Relaxed structures: SbInSeTe2

Sheets with different numbers of (0001) layers were taken from layered SbInSeTe2, stacked as in the bulk. Indices refer to the conventional cell of the ordered crystal (R3m). Each sheet stands free in vacuum, and its atoms and in-plane lattice relaxed.

SbInSeTe2 (R3m), relaxed in LDA (GPAW):
{"group": "R3m", "cell": {"a": 4.142, "c": 28.277}, "sites": [["In", "3a", 0, 0, 0.8949], ["Sb", "3a", 0, 0, 0.1065], ["Se", "3a", 0, 0, 0.5034], ["Te", "3a", 0, 0, 0.2824], ["Te", "3a", 0, 0, 0.7128]]}

A sheet of SbInSeTe2 (R3m), 1 layer, relaxed in LDA (GPAW):
5
Lattice="4.1167 0 0 -2.0583 3.5652 0 0 0 19.8478" pbc="T T F"
Te 2.058 1.188 6.585
In 0 0 8.072
Se 0 2.377 9.806
Sb 2.058 1.188 11.554
Te 0 0 13.274

A sheet of SbInSeTe2 (R3m), 2 layers, relaxed in LDA (GPAW):
10
Lattice="4.1311 0 0 -2.0656 3.5777 0 0 0 29.6161" pbc="T T F"
Te 2.066 1.193 6.728
In 0 0 8.209
Se 0 2.385 9.933
Sb 2.066 1.193 11.683
Te 0 0 13.409
Te 0 2.385 16.219
In 2.066 1.193 17.727
Se 0 0 19.438
Sb 0 2.385 21.186
Te 2.066 1.193 22.893
